Relaxed structures: In3Ga2P2As3

Biaxial strain was applied to In3Ga2P2As3 in the (010) plane. Positive strain is tensile. Indices refer to the conventional cell of the ordered crystal (Imm2). On the tetragonal axes of the simpler crystal in which P and As aren't told apart, (010) is of the type {100}. The atoms and the rest of the lattice relaxed, so that the only stress is the imposed one.

In3Ga2P2As3 (Imm2), relaxed in HSE06 (VASP):
{"group": "Imm2", "cell": {"a": 4.129, "b": 4.138, "c": 29.404}, "sites": [["As", "2a", 0, 0, 0.2075], ["As", "2a", 0, 0, 0.8014], ["As", "2a", 0, 0, 0.9972], ["Ga", "2b", 0, 0.5, 0.2542], ["Ga", "2b", 0, 0.5, 0.8484], ["In", "2b", 0, 0.5, 0.0512], ["In", "2b", 0, 0.5, 0.4431], ["In", "2b", 0, 0.5, 0.6529], ["P", "2a", 0, 0, 0.392], ["P", "2a", 0, 0, 0.6022]]}

In3Ga2P2As3 (Imm2), relaxed in PBEsol (VASP):
{"group": "Imm2", "cell": {"a": 4.115, "b": 4.125, "c": 29.238}, "sites": [["As", "2b", 0, 0.5, 0.2078], ["As", "2b", 0, 0.5, 0.8015], ["As", "2b", 0, 0.5, 0.9971], ["Ga", "2a", 0, 0, 0.2543], ["Ga", "2a", 0, 0, 0.8484], ["In", "2a", 0, 0, 0.0513], ["In", "2a", 0, 0, 0.4428], ["In", "2a", 0, 0, 0.653], ["P", "2b", 0, 0.5, 0.3917], ["P", "2b", 0, 0.5, 0.6022]]}

In3Ga2P2As3 (Imm2), -1.2% biaxial strain in the (010) plane, relaxed in HSE06 (VASP):
{"group": "Imm2", "cell": {"a": 4.072, "b": 4.177, "c": 29.017}, "sites": [["As", "2b", 0, 0.5, 0.208], ["As", "2b", 0, 0.5, 0.8017], ["As", "2b", 0, 0.5, 0.9976], ["Ga", "2a", 0, 0, 0.2539], ["Ga", "2a", 0, 0, 0.8481], ["In", "2a", 0, 0, 0.0509], ["In", "2a", 0, 0, 0.4425], ["In", "2a", 0, 0, 0.6526], ["P", "2b", 0, 0.5, 0.3922], ["P", "2b", 0, 0.5, 0.6026]]}

In3Ga2P2As3 (Imm2), -1.2% biaxial strain in the (010) plane, relaxed in PBEsol (VASP):
{"group": "Imm2", "cell": {"a": 4.065, "b": 4.159, "c": 28.887}, "sites": [["As", "2b", 0, 0.5, 0.2082], ["As", "2b", 0, 0.5, 0.8018], ["As", "2b", 0, 0.5, 0.9974], ["Ga", "2a", 0, 0, 0.2541], ["Ga", "2a", 0, 0, 0.8481], ["In", "2a", 0, 0, 0.051], ["In", "2a", 0, 0, 0.4423], ["In", "2a", 0, 0, 0.6526], ["P", "2b", 0, 0.5, 0.3918], ["P", "2b", 0, 0.5, 0.6026]]}

In3Ga2P2As3 (Imm2), -1.2% biaxial strain in the (010) plane, relaxed in r2SCAN (VASP):
{"group": "Imm2", "cell": {"a": 4.075, "b": 4.166, "c": 29.01}, "sites": [["As", "2a", 0, 0, 0.2083], ["As", "2a", 0, 0, 0.8017], ["As", "2a", 0, 0, 0.9974], ["Ga", "2b", 0, 0.5, 0.2542], ["Ga", "2b", 0, 0.5, 0.8479], ["In", "2b", 0, 0.5, 0.0509], ["In", "2b", 0, 0.5, 0.4423], ["In", "2b", 0, 0.5, 0.6528], ["P", "2a", 0, 0, 0.3917], ["P", "2a", 0, 0, 0.6027]]}

In3Ga2P2As3 (Imm2), -2.4% biaxial strain in the (010) plane, relaxed in PBEsol (VASP):
{"group": "Imm2", "cell": {"a": 4.016, "b": 4.197, "c": 28.537}, "sites": [["As", "2b", 0, 0.5, 0.2088], ["As", "2b", 0, 0.5, 0.8022], ["As", "2b", 0, 0.5, 0.9978], ["Ga", "2a", 0, 0, 0.2539], ["Ga", "2a", 0, 0, 0.8477], ["In", "2a", 0, 0, 0.0505], ["In", "2a", 0, 0, 0.4417], ["In", "2a", 0, 0, 0.6523], ["P", "2b", 0, 0.5, 0.3921], ["P", "2b", 0, 0.5, 0.6031]]}

In3Ga2P2As3 (Imm2), -2.4% biaxial strain in the (010) plane, relaxed in r2SCAN (VASP):
{"group": "Imm2", "cell": {"a": 4.025, "b": 4.202, "c": 28.658}, "sites": [["As", "2a", 0, 0, 0.2088], ["As", "2a", 0, 0, 0.802], ["As", "2a", 0, 0, 0.9978], ["Ga", "2b", 0, 0.5, 0.2539], ["Ga", "2b", 0, 0.5, 0.8476], ["In", "2b", 0, 0.5, 0.0506], ["In", "2b", 0, 0.5, 0.4418], ["In", "2b", 0, 0.5, 0.6525], ["P", "2a", 0, 0, 0.3919], ["P", "2a", 0, 0, 0.6031]]}

In3Ga2P2As3 (Imm2), -3.6% biaxial strain in the (010) plane, relaxed in HSE06 (VASP):
{"group": "Imm2", "cell": {"a": 3.973, "b": 4.248, "c": 28.313}, "sites": [["As", "2b", 0, 0.5, 0.209], ["As", "2b", 0, 0.5, 0.8025], ["As", "2b", 0, 0.5, 0.9983], ["Ga", "2a", 0, 0, 0.2534], ["Ga", "2a", 0, 0, 0.8474], ["In", "2a", 0, 0, 0.05], ["In", "2a", 0, 0, 0.4415], ["In", "2a", 0, 0, 0.6518], ["P", "2b", 0, 0.5, 0.3927], ["P", "2b", 0, 0.5, 0.6034]]}

In3Ga2P2As3 (Imm2), -3.6% biaxial strain in the (010) plane, relaxed in PBEsol (VASP):
{"group": "Imm2", "cell": {"a": 3.967, "b": 4.238, "c": 28.186}, "sites": [["As", "2b", 0, 0.5, 0.2094], ["As", "2b", 0, 0.5, 0.8026], ["As", "2b", 0, 0.5, 0.9982], ["Ga", "2a", 0, 0, 0.2535], ["Ga", "2a", 0, 0, 0.8473], ["In", "2a", 0, 0, 0.0501], ["In", "2a", 0, 0, 0.4411], ["In", "2a", 0, 0, 0.6519], ["P", "2b", 0, 0.5, 0.3923], ["P", "2b", 0, 0.5, 0.6036]]}

In3Ga2P2As3 (Imm2), -3.6% biaxial strain in the (010) plane, relaxed in r2SCAN (VASP):
{"group": "Imm2", "cell": {"a": 3.976, "b": 4.241, "c": 28.305}, "sites": [["As", "2b", 0, 0.5, 0.2094], ["As", "2b", 0, 0.5, 0.8024], ["As", "2b", 0, 0.5, 0.9981], ["Ga", "2a", 0, 0, 0.2536], ["Ga", "2a", 0, 0, 0.8472], ["In", "2a", 0, 0, 0.0501], ["In", "2a", 0, 0, 0.4412], ["In", "2a", 0, 0, 0.6521], ["P", "2b", 0, 0.5, 0.3922], ["P", "2b", 0, 0.5, 0.6036]]}

In3Ga2P2As3 (Imm2), -3.6% biaxial strain in the (010) plane, other dimensions held, relaxed in HSE06 (VASP):
{"group": "Imm2", "cell": {"a": 3.973, "b": 4.131, "c": 28.313}, "sites": [["As", "2a", 0, 0, 0.2087], ["As", "2a", 0, 0, 0.802], ["As", "2a", 0, 0, 0.9977], ["Ga", "2b", 0, 0.5, 0.2539], ["Ga", "2b", 0, 0.5, 0.8477], ["In", "2b", 0, 0.5, 0.0505], ["In", "2b", 0, 0.5, 0.4419], ["In", "2b", 0, 0.5, 0.6524], ["P", "2a", 0, 0, 0.3921], ["P", "2a", 0, 0, 0.603]]}

In3Ga2P2As3 (Imm2), -3.6% biaxial strain in the (010) plane, other dimensions held, relaxed in PBEsol (VASP):
{"group": "Imm2", "cell": {"a": 3.967, "b": 4.125, "c": 28.186}, "sites": [["As", "2a", 0, 0, 0.209], ["As", "2a", 0, 0, 0.8022], ["As", "2a", 0, 0, 0.9976], ["Ga", "2b", 0, 0.5, 0.254], ["Ga", "2b", 0, 0.5, 0.8477], ["In", "2b", 0, 0.5, 0.0506], ["In", "2b", 0, 0.5, 0.4416], ["In", "2b", 0, 0.5, 0.6524], ["P", "2a", 0, 0, 0.3918], ["P", "2a", 0, 0, 0.6031]]}

In3Ga2P2As3 (Imm2), -3.6% biaxial strain in the (010) plane, other dimensions held, relaxed in r2SCAN (VASP):
{"group": "Imm2", "cell": {"a": 3.976, "b": 4.133, "c": 28.305}, "sites": [["As", "2b", 0, 0.5, 0.209], ["As", "2b", 0, 0.5, 0.802], ["As", "2b", 0, 0.5, 0.9977], ["Ga", "2a", 0, 0, 0.254], ["Ga", "2a", 0, 0, 0.8475], ["In", "2a", 0, 0, 0.0506], ["In", "2a", 0, 0, 0.4417], ["In", "2a", 0, 0, 0.6526], ["P", "2b", 0, 0.5, 0.3917], ["P", "2b", 0, 0.5, 0.6032]]}
